Relaxed structures: SiO2

In SiO2, one O atom in 24 (site 1 of 3) was replaced by F, S or Se. All runs used one cell of 36 atoms, in which the atoms and the lattice relaxed.

SiO2 (P43212), relaxed in HSE06:
{"group": "P4_32_12", "cell": {"a": 7.498, "c": 9.092}, "sites": [["O", "8b", 0.035, 0.3839, 0.3652], ["O", "8b", 0.1096, 0.8669, 0.0314], ["O", "8b", 0.1389, 0.185, 0.1429], ["Si", "4a", 0.075, 0.075, 0], ["Si", "8b", 0.1259, 0.6644, 0.975]]}

F substituting for O (site 1 of 3) in SiO2 (P43212), 1 in 24, spin-polarized, relaxed in HSE06 (doubtful: the result may have an error that comes from the set-up or the analysis):
36
Lattice="7.6203 -0.0745 -0.0357 -0.0752 7.4858 0.0246 -0.0403 0.028 8.8043" pbc="T T T"
Si 0.605 0.482 0.021
Si 5.261 0.92 0.114
O 0.834 6.435 0.402
O 5.437 2.356 0.855
O 4.665 7.293 1.182
O 0.764 3.986 1.255
O 0.798 1.339 1.38
O 3.027 2.658 1.558
O 4.604 4.734 1.777
Si 1.47 2.698 1.899
Si 4.516 3.136 1.931
Si 4.641 6.23 2.384
O 6.012 6.35 3.221
O 3.334 6.525 3.289
O 4.886 2.675 3.443
F 1.38 2.769 3.471
O 0.835 6.844 4.137
Si 6.309 2.503 4.247
Si 6.884 6.911 4.452
Si 2.367 6.59 4.58
O 6.55 0.961 4.704
O 2.472 5.181 5.359
O 2.925 0.29 5.531
O 6.275 3.382 5.608
O 6.537 6.034 5.76
O 2.932 2.787 6.257
Si 6.096 4.689 6.533
Si 3.023 4.348 6.621
Si 2.885 1.276 6.798
O 4.542 4.782 6.973
O 1.533 1.043 7.654
O 4.174 1.01 7.711
O 7.041 4.549 7.831
O 2.093 4.633 7.903
O 6.657 0.564 8.304
Si 0.745 4.932 8.729

F substituting for O (site 1 of 3) in SiO2 (P43212), 1 in 24, spin-polarized, relaxed in PBEsol (doubtful: the result may have an error that comes from the set-up or the analysis):
36
Lattice="7.6114 -0.0724 -0.0223 -0.0727 7.5049 0.0245 -0.0252 0.0282 8.8048" pbc="T T T"
Si 0.621 0.467 0.031
Si 5.272 0.939 0.135
O 0.88 6.434 0.408
O 5.475 2.391 0.855
O 4.653 7.358 1.226
O 0.735 3.988 1.293
O 0.796 1.317 1.407
O 3.03 2.661 1.545
O 4.598 4.773 1.712
Si 1.468 2.691 1.917
Si 4.519 3.171 1.915
Si 4.64 6.246 2.391
O 6.017 6.326 3.24
O 3.322 6.506 3.298
F 1.392 2.747 3.503
O 4.875 2.751 3.451
O 0.839 6.907 4.128
Si 6.319 2.539 4.228
Si 6.872 6.948 4.467
Si 2.358 6.597 4.594
O 6.501 0.982 4.694
O 2.403 5.176 5.373
O 2.966 0.26 5.55
O 6.32 3.416 5.603
O 6.556 6.092 5.805
O 2.96 2.777 6.205
Si 6.104 4.72 6.542
Si 3.016 4.338 6.614
Si 2.911 1.277 6.799
O 4.534 4.809 6.957
O 4.204 1.031 7.721
O 1.549 1.062 7.659
O 2.102 4.565 7.929
O 7.02 4.565 7.87
O 6.673 0.534 8.315
Si 0.754 4.92 8.747

F substituting for O (site 1 of 3) in SiO2 (P43212), 1 in 24, spin-polarized, relaxed in r2SCAN (doubtful: the result may have an error that comes from the set-up or the analysis):
36
Lattice="7.5986 -0.0795 -0.0078 -0.0797 7.4935 0.0413 -0.0088 0.0487 8.595" pbc="T T T"
Si 5.313 0.924 0.037
Si 0.667 0.461 0.055
Si 0.738 4.893 0.051
O 0.848 6.427 0.509
O 5.457 2.352 0.796
O 4.658 7.301 1.088
O 0.805 1.338 1.408
O 0.74 3.987 1.393
O 3.034 2.668 1.514
O 4.633 4.738 1.655
Si 1.494 2.681 1.948
Si 4.533 3.146 1.857
Si 4.609 6.227 2.278
O 3.248 6.476 3.112
O 5.928 6.371 3.189
O 4.903 2.724 3.382
F 1.476 2.676 3.527
O 0.791 6.878 4.006
Si 6.308 2.532 4.214
Si 2.324 6.618 4.427
Si 6.83 6.936 4.397
O 6.514 0.98 4.65
O 2.943 0.35 5.278
O 2.42 5.247 5.271
O 6.25 3.394 5.589
O 6.532 6.052 5.712
O 2.935 2.832 6.072
Si 2.987 4.378 6.501
Si 6.059 4.72 6.49
Si 2.958 1.305 6.568
O 4.493 4.836 6.886
O 4.321 1.053 7.375
O 1.682 1.002 7.511
O 2.04 4.583 7.786
O 6.969 4.593 7.815
O 6.76 0.576 8.073

S substituting for O (site 1 of 3) in SiO2 (P43212), 1 in 24, relaxed in PBEsol:
36
Lattice="7.5972 -0.0404 -0.0577 -0.0403 7.4201 0.0279 -0.0688 0.033 9.1099" pbc="T T T"
Si 5.109 0.941 0.115
O 0.746 6.427 0.289
O 5.137 2.453 0.727
O 0.937 3.967 1.103
O 4.729 7.293 1.307
O 0.724 1.35 1.367
O 4.389 4.738 1.864
Si 1.341 2.701 2.018
Si 4.452 3.132 2.034
O 2.95 2.541 2.127
Si 4.675 6.205 2.493
O 6.124 6.126 3.223
O 5.285 2.712 3.359
O 3.496 6.645 3.516
S 0.8 3.099 4.013
O 0.946 6.719 4.191
Si 6.457 2.385 4.429
Si 6.96 6.714 4.479
O 6.474 0.799 4.752
Si 2.46 6.588 4.758
O 2.668 5.175 5.528
O 2.786 0.385 5.753
O 6.155 3.17 5.817
O 6.671 5.82 5.794
O 2.995 2.824 6.601
Si 6.189 4.55 6.671
Si 3.156 4.407 6.868
Si 2.76 1.302 7.077
O 4.688 4.801 7.226
O 1.344 1.181 7.869
O 7.209 4.403 7.914
O 3.937 0.821 8.066
O 2.256 4.845 8.133
O 6.48 0.699 8.545
Si 0.84 4.935 8.903
Si 0.424 0.594 9.07

S substituting for O (site 1 of 3) in SiO2 (P43212), 1 in 24, relaxed in r2SCAN:
36
Lattice="7.5969 -0.038 -0.092 -0.0385 7.3489 0.0195 -0.1114 0.0229 8.9219" pbc="T T T"
Si 5.102 0.878 0.009
O 0.734 6.453 0.24
O 5.055 2.372 0.641
O 1.092 4.067 1.194
O 4.873 7.129 1.188
O 0.623 1.472 1.263
O 4.327 4.625 1.79
Si 1.342 2.706 2.013
Si 4.414 3.029 1.969
O 2.927 2.418 2.123
Si 4.648 6.089 2.385
O 6.016 5.952 3.234
O 5.295 2.629 3.259
O 3.416 6.616 3.288
S 0.768 3.033 4.01
O 0.891 6.599 4.045
Si 6.422 2.318 4.366
Si 6.935 6.586 4.395
Si 2.424 6.547 4.556
O 6.446 0.737 4.671
O 2.747 5.18 5.359
O 2.71 0.46 5.505
O 6.092 3.116 5.732
O 6.765 5.716 5.74
O 3.052 2.837 6.482
Si 6.183 4.481 6.599
Si 3.171 4.421 6.717
Si 2.717 1.315 6.859
O 4.69 4.81 7.115
O 1.291 1.244 7.629
O 3.838 0.703 7.838
O 7.182 4.29 7.849
O 2.204 4.86 7.919
O 6.416 0.729 8.205
Si 0.345 0.663 8.801
Si 0.838 4.937 8.763

Se substituting for O (site 1 of 3) in SiO2 (P43212), 1 in 24, relaxed in PBEsol:
36
Lattice="7.5943 -0.0612 -0.0665 -0.0613 7.4085 0.0374 -0.0795 0.0443 9.1989" pbc="T T T"
Si 5.096 0.946 0.145
O 0.627 6.39 0.26
O 5.204 2.447 0.784
O 0.959 3.939 1.038
O 0.724 1.326 1.299
O 4.729 7.265 1.34
O 4.381 4.718 1.946
O 2.956 2.494 2.043
Si 1.348 2.67 1.952
Si 4.452 3.107 2.066
Si 4.676 6.198 2.548
O 6.135 6.121 3.264
O 5.203 2.643 3.425
O 3.499 6.661 3.571
Se 0.845 3.138 4.082
O 0.951 6.76 4.309
Si 6.38 2.338 4.496
Si 6.951 6.684 4.547
O 6.432 0.757 4.837
Si 2.482 6.614 4.834
O 2.705 5.19 5.584
O 2.872 0.406 5.834
O 6.653 5.754 5.834
O 6.051 3.123 5.878
O 2.928 2.851 6.721
Si 6.156 4.503 6.726
Si 3.142 4.435 6.95
Si 2.733 1.312 7.164
O 4.679 4.791 7.328
O 1.278 1.118 7.867
O 7.215 4.316 7.93
O 3.854 0.886 8.239
O 2.236 4.945 8.183
O 6.416 0.706 8.589
Si 0.809 4.933 8.944
Si 0.367 0.584 9.099
